Relaxed structures: CdSn3O4

The amount of Ag in a sheet of CdSn3O4 was varied, by putting it in place of one Sn atom (site 2 of 2) in cells of 32 and 16 atoms. In each cell the atoms and the in-plane lattice relaxed.

Ag substituting for Sn (site 2 of 2) in a sheet of CdSn3O4, 8.33% Ag, relaxed in PBE (VASP):
32
Lattice="-7.4862 8.5075 0 -7.4862 -8.5075 0 0 0 15.3054" pbc="T T F"
Sn -7.48 -6.387 6.504
Sn -7.48 6.387 6.504
Sn -7.427 -2.167 6.615
Sn -7.427 2.167 6.615
O -10.616 0 6.888
Cd -3.791 -2.173 7.023
Cd -11.286 -2.04 6.982
O -0.395 0 7.043
Cd -11.286 2.04 6.982
Cd -3.791 2.173 7.023
O -7.426 -4.241 7.516
O -7.433 0 7.528
O -7.426 4.241 7.516
O -3.815 -4.333 7.624
O -3.773 0 7.604
O -3.815 4.333 7.624
O -9.208 -6.271 7.791
O -9.208 6.271 7.791
O -5.854 -6.401 7.941
O -9.151 -2.211 7.877
O -9.151 2.211 7.877
O -5.854 6.401 7.941
O -5.777 -2.131 7.998
O -5.777 2.131 7.998
Ag -13.229 0 8.551
Sn -9.327 0 8.597
Sn -1.772 0 8.638
Sn -5.687 -4.345 8.848
Sn -9.283 -4.231 8.795
Sn -9.283 4.231 8.795
Sn -5.687 4.345 8.848
Sn -5.669 0 8.873

Ag substituting for Sn (site 2 of 2) in a sheet of CdSn3O4, 8.33% Ag, relaxed in PBE+D3 (CP2K):
32
Lattice="-7.485 8.5397 0 -7.485 -8.5397 0 0 0 15.3054" pbc="T T F"
Sn -7.478 -6.408 6.473
Sn -7.478 6.408 6.473
Sn -7.437 -2.163 6.619
Sn -7.437 2.163 6.619
O -10.642 0 6.923
Cd -3.792 -2.176 7.007
Cd -11.268 -2.057 6.958
O -0.38 0 7.014
Cd -11.268 2.057 6.958
Cd -3.792 2.176 7.007
O -7.429 -4.264 7.501
O -7.436 0 7.542
O -7.429 4.264 7.501
O -3.809 -4.345 7.596
O -3.773 0 7.589
O -3.809 4.345 7.596
O -9.215 -6.308 7.787
O -9.215 6.308 7.787
O -5.835 -6.443 7.923
O -9.163 -2.216 7.911
O -9.163 2.216 7.911
O -5.835 6.443 7.923
O -5.766 -2.143 8.009
O -5.766 2.143 8.009
Ag -13.254 0 8.608
Sn -9.336 0 8.645
Sn -1.751 0 8.637
Sn -9.281 -4.261 8.812
Sn -9.281 4.261 8.812
Sn -5.685 -4.379 8.851
Sn -5.662 0 8.896
Sn -5.685 4.379 8.851

Ag substituting for Sn (site 2 of 2) in a sheet of CdSn3O4, 16.7% Ag, relaxed in PBE (VASP):
16
Lattice="7.6549 4.3283 0 -7.6549 4.3283 0 0 0 15.3054" pbc="T T F"
Sn -0.212 2.193 6.533
Sn -0.212 6.464 6.533
Cd -3.755 2.157 7.253
O 1.731 2.555 7.322
O 1.731 6.102 7.322
Cd -3.755 6.5 7.253
O -0.313 4.328 7.375
O 7.512 4.328 7.379
O -3.554 4.328 7.74
O 4.003 4.328 7.931
O -1.674 2.122 8.12
Ag -5.743 4.328 8.137
O -1.674 6.535 8.12
Sn 1.732 4.328 8.502
Sn 5.971 4.328 8.897
Sn -1.789 4.328 8.959

Ag substituting for Sn (site 2 of 2) in a sheet of CdSn3O4, 16.7% Ag, relaxed in PBE+D3 (CP2K):
16
Lattice="7.7301 4.2968 0 -7.7301 4.2968 0 0 0 15.3054" pbc="T T F"
Sn -0.169 2.151 6.525
Sn -0.169 6.443 6.525
Cd -3.801 2.139 7.182
Cd -3.801 6.455 7.182
O 1.762 2.477 7.394
O -0.272 4.297 7.381
O 7.606 4.297 7.395
O 1.762 6.117 7.394
O -3.616 4.297 7.693
O 4.014 4.297 7.898
O -1.72 2.11 8.056
O -1.72 6.484 8.056
Ag -5.816 4.297 8.327
Sn 1.762 4.297 8.551
Sn -1.828 4.297 8.915
Sn 6.006 4.297 8.903
